Relaxed structures: GaAlNSb

Hydrostatic pressure was applied to GaAlNSb. The atoms and the lattice relaxed at each pressure.

GaAlNSb (R3m), at 2 GPa, relaxed in PBE+D3(BJ) (VASP):
{"group": "R3m", "cell": {"a": 3.118, "c": 24.669}, "sites": [["Al", "3a", 0, 0, 0.4535], ["Ga", "3a", 0, 0, 0.0147], ["N", "3a", 0, 0, 0.3768], ["Sb", "3a", 0, 0, 0.9051]]}

GaAlNSb (R3m), at 4 GPa, relaxed in PBE+D3(BJ) (VASP):
{"group": "R3m", "cell": {"a": 3.098, "c": 24.404}, "sites": [["Al", "3a", 0, 0, 0.4543], ["Ga", "3a", 0, 0, 0.0145], ["N", "3a", 0, 0, 0.377], ["Sb", "3a", 0, 0, 0.9042]]}

GaAlNSb (R3m), at 8 GPa, relaxed in PBE+D3(BJ) (VASP):
{"group": "R3m", "cell": {"a": 3.065, "c": 23.904}, "sites": [["Al", "3a", 0, 0, 0.5442], ["Ga", "3a", 0, 0, 0.9859], ["N", "3a", 0, 0, 0.6226], ["Sb", "3a", 0, 0, 0.0973]]}
